Relaxed structures: Li4HgP2

In Li4HgP2, every Hg atom was replaced by Mg, Zn, Cd or Pb. Each began in the structure of Li4HgP2, and the atoms and the lattice relaxed within its symmetry.

Li4MgP2 (R-3m), relaxed in PBEsol (VASP):
{"group": "R-3m", "cell": {"a": 4.335, "c": 24.085}, "sites": [["Li", "6c", 0, 0, 0.204], ["Li", "6c", 0, 0, 0.4249], ["Mg", "3a", 0, 0, 0], ["P", "6c", 0, 0, 0.0989]]}

Li4ZnP2 (R-3m), relaxed in PBEsol (VASP):
{"group": "R-3m", "cell": {"a": 4.328, "c": 22.876}, "sites": [["Li", "6c", 0, 0, 0.2063], ["Li", "6c", 0, 0, 0.4124], ["P", "6c", 0, 0, 0.0958], ["Zn", "3a", 0, 0, 0]]}

Li4CdP2 (R-3m), relaxed in r2SCAN (VASP):
{"group": "R-3m", "cell": {"a": 4.353, "c": 24.301}, "sites": [["Cd", "3a", 0, 0, 0], ["Li", "6c", 0, 0, 0.2043], ["Li", "6c", 0, 0, 0.4202], ["P", "6c", 0, 0, 0.0988]]}

Li4PbP2 (R-3m), unstable to distortion according to a learned potential, relaxed in PBEsol (VASP):
{"group": "R-3m", "cell": {"a": 4.215, "c": 25.556}, "sites": [["Li", "6c", 0, 0, 0.2047], ["Li", "6c", 0, 0, 0.4151], ["P", "6c", 0, 0, 0.1037], ["Pb", "3a", 0, 0, 0]]}
